Relaxed structures: Mo3MnAl2

In Mo3MnAl2, a fraction x of the Mn atoms was replaced by Fe. Every composition used one cell of 12 atoms with 2 of these sites, and the atoms and the lattice relaxed.

Mo3FeAl2 (P4mm), spin-polarized, relaxed in PBEsol (VASP):
{"group": "P4mm", "cell": {"a": 3.092, "c": 8.902}, "sites": [["Al", "1a", 0, 0, 0.5023], ["Al", "1b", 0.5, 0.5, 0.9909], ["Fe", "1a", 0, 0, 0.8296], ["Mo", "1a", 0, 0, 0.1688], ["Mo", "1b", 0.5, 0.5, 0.323], ["Mo", "1b", 0.5, 0.5, 0.6854]]}
